Relaxed structures: ScNiSb

One point defect at a time was put into ScNiSb: Sc-on-Ni antisite; Ni-on-Sb antisite; Sc interstitial. The perfect cell has 24 atoms. Its lattice was held, and the atoms relaxed.

A neutral Sc-on-Ni antisite in ScNiSb (F-43m), 24-atom cell, spin-polarized, relaxed in r2SCAN:
{"group": "F-43m", "cell": {"a": 12.154}, "sites": [["Ni", "4b", 0, 0, 0.5], ["Ni", "24g", 0.0006, 0.25, 0.75], ["Sb", "16e", 0.1215, 0.1215, 0.6215], ["Sb", "16e", 0.128, 0.128, 0.128], ["Sc", "4a", 0, 0, 0], ["Sc", "16e", 0.126, 0.126, 0.374], ["Sc", "16e", 0.138, 0.138, 0.862]]}

A neutral Ni-on-Sb antisite in ScNiSb (F-43m), 24-atom cell, spin-polarized, relaxed in r2SCAN:
{"group": "F-43m", "cell": {"a": 12.154}, "sites": [["Ni", "4a", 0, 0, 0], ["Ni", "16e", 0.1244, 0.1244, 0.8756], ["Ni", "16e", 0.1252, 0.1252, 0.3748], ["Sb", "4b", 0, 0, 0.5], ["Sb", "24g", 0.0015, 0.25, 0.25], ["Sc", "4c", 0.25, 0.25, 0.25], ["Sc", "4d", 0.25, 0.25, 0.75], ["Sc", "24f", 0, 0, 0.2459]]}

A neutral Ni-on-Sb antisite in ScNiSb (F-43m), 24-atom cell, spin-polarized, relaxed in PBEsol:
{"group": "F-43m", "cell": {"a": 12.063}, "sites": [["Ni", "4a", 0, 0, 0], ["Ni", "16e", 0.1249, 0.1249, 0.8751], ["Ni", "16e", 0.1251, 0.1251, 0.3749], ["Sb", "4b", 0, 0, 0.5], ["Sb", "24g", 0.0016, 0.25, 0.25], ["Sc", "4c", 0.25, 0.25, 0.25], ["Sc", "4d", 0.25, 0.25, 0.75], ["Sc", "24f", 0, 0, 0.2454]]}

A neutral Sc interstitial in ScNiSb (F-43m), 24-atom cell, spin-polarized, relaxed in r2SCAN:
{"group": "F-43m", "cell": {"a": 12.154}, "sites": [["Ni", "4a", 0, 0, 0], ["Ni", "4b", 0, 0, 0.5], ["Ni", "24g", 0.0043, 0.25, 0.75], ["Sb", "16e", 0.12, 0.12, 0.62], ["Sb", "16e", 0.1278, 0.1278, 0.1278], ["Sc", "4d", 0.25, 0.25, 0.75], ["Sc", "16e", 0.1162, 0.1162, 0.8838], ["Sc", "16e", 0.1275, 0.1275, 0.3725]]}

A neutral Sc interstitial in ScNiSb (F-43m), 24-atom cell, spin-polarized, relaxed in PBEsol (doubtful):
{"group": "F-43m", "cell": {"a": 12.063}, "sites": [["Ni", "4a", 0, 0, 0], ["Ni", "4b", 0, 0, 0.5], ["Ni", "24g", 0.0052, 0.25, 0.75], ["Sb", "16e", 0.1197, 0.1197, 0.6197], ["Sb", "16e", 0.1278, 0.1278, 0.1278], ["Sc", "4d", 0.25, 0.25, 0.75], ["Sc", "16e", 0.1163, 0.1163, 0.8837], ["Sc", "16e", 0.1277, 0.1277, 0.3723]]}
